Relaxed structures: Cr3GeC

One point defect at a time was put into Cr3GeC: Ge-on-Cr antisite (site 2 of 2); Ge vacancy; C-on-Ge antisite. The perfect cell has 30 atoms. Its lattice was held, and the atoms relaxed.

Cr3GeC (Cmcm), spin-polarized, relaxed in r2SCAN:
{"group": "Cmcm", "cell": {"a": 2.885, "b": 10.456, "c": 7.615}, "sites": [["C", "4a", 0, 0, 0], ["Cr", "4c", 0, 0.0369, 0.25], ["Cr", "8f", 0, 0.3748, 0.0469], ["Ge", "4c", 0, 0.2616, 0.75]]}

A neutral C-on-Ge antisite in Cr3GeC (Cmcm), 30-atom cell, spin-polarized, relaxed in r2SCAN (doubtful):
{"group": "Amm2", "cell": {"a": 7.615, "b": 8.656, "c": 10.456}, "sites": [["C", "2a", 0, 0, 0.0617], ["C", "4c", 0.2499, 0, 0.3242], ["C", "8f", 0.237, 0.1707, 0.8346], ["Cr", "2a", 0, 0, 0.3634], ["Cr", "2b", 0.5, 0, 0.2838], ["Cr", "4c", 0.196, 0, 0.7192], ["Cr", "4c", 0.2905, 0, 0.9697], ["Cr", "4d", 0, 0.1474, 0.9088], ["Cr", "4e", 0.5, 0.1582, 0.8076], ["Cr", "8f", 0.1854, 0.1624, 0.1944], ["Cr", "8f", 0.2891, 0.1624, 0.4551], ["Ge", "2b", 0.5, 0, 0.597], ["Ge", "4d", 0, 0.1505, 0.57], ["Ge", "4e", 0.5, 0.1795, 0.0904]]}

A neutral C-on-Ge antisite in Cr3GeC (Cmcm), 30-atom cell, spin-polarized, relaxed in PBEsol:
{"group": "Amm2", "cell": {"a": 7.567, "b": 8.52, "c": 10.113}, "sites": [["C", "2a", 0, 0, 0.0762], ["C", "4c", 0.25, 0, 0.3218], ["C", "8f", 0.2419, 0.1713, 0.8336], ["Cr", "2a", 0, 0, 0.3555], ["Cr", "2b", 0.5, 0, 0.282], ["Cr", "4c", 0.1992, 0, 0.7191], ["Cr", "4c", 0.2732, 0, 0.9714], ["Cr", "4d", 0, 0.1487, 0.9029], ["Cr", "4e", 0.5, 0.1471, 0.8241], ["Cr", "8f", 0.1814, 0.1602, 0.193], ["Cr", "8f", 0.2945, 0.1626, 0.4515], ["Ge", "2b", 0.5, 0, 0.6012], ["Ge", "4d", 0, 0.1482, 0.568], ["Ge", "4e", 0.5, 0.1779, 0.0903]]}
